Trigonal Ti2V3Pd from first principles

This crystal was built from Ta2V3Ni (R-3m) by replacing Ta by Ti, then replacing Ni by Pd.

We optimised the atoms and lattice with plane-wave r2SCAN in our DFT code, keeping the symmetry. For comparison we relaxed it with the hybrid HSE06 (our DFT code), PBEsol (our DFT code) and the machine-learned potential MACE-MPA-0.

Computing times, on virtual CPUs of a shared Intel Xeon server
Method | k-points | One run
r2SCAN (our DFT code) | 10×10×10 | 77 s on 1 CPU
PBEsol (our DFT code) | 10×10×10 | 52 s on 1 CPU
r2SCAN (our DFT code, second run) | 10×10×10 | 54 s on 1 CPU
TM (VASP) | 10×10×10 | not given
HSE12 (our DFT code) | 8×8×8 | 54 s on 6 CPUs
HSE06 (our DFT code) | 8×8×8 | 58 s on 6 CPUs
MACE-MPA-0 | n/a | under 1 s on 1 CPU
One run is the wall time to compute the 6-atom cell from scratch, at fixed geometry with those k-points, plus any analysis of its bands, orbitals and charges, which differs between methods.

HSE06 tends to make a metal's bands too wide and its moments too large, so a GGA is often nearer to measurement. The density of states is a broadened average over interpolated bands, and can be 20% or more from the value at the Fermi level itself.

Trigonal, R-3m (No. 166, hexagonal axes), with a = 4.902 Å, c = 12.900 Å
V 9d (0, 1/2, 1/2)
Pd 3a (0, 0, 0)
Ti 6c (0, 0, 0.3730)

Formation energy (eV/atom): r2SCAN gives −0.166, HSE06 gives −0.176, PBEsol gives −0.177, MACE-MPA-0 gives −0.103
Volume per atom (Å³): r2SCAN gives 14.92, HSE06 gives 14.70, PBEsol gives 14.58, MACE-MPA-0 gives 15.12
Bulk modulus (GPa): PBEsol gives 177, MACE-MPA-0 gives 167
Density of states at E_F (states/eV per atom): r2SCAN gives 0.83, HSE06 gives 0.58, PBEsol gives 0.87
Shear modulus (GPa): PBEsol gives 75, MACE-MPA-0 gives 48
Debye temperature from elasticity (K): PBEsol gives 456, MACE-MPA-0 gives 369
Highest phonon at Γ (cm⁻¹): r2SCAN gives 369, HSE06 gives 368, PBEsol gives 377, MACE-MPA-0 gives 247

It has no band gap in r2SCAN, and the states at the Fermi level are mainly V d and Ti d. It has none in HSE12 or HSE06 either.

At 0 K, r2SCAN finds no imaginary vibration at the zone centre.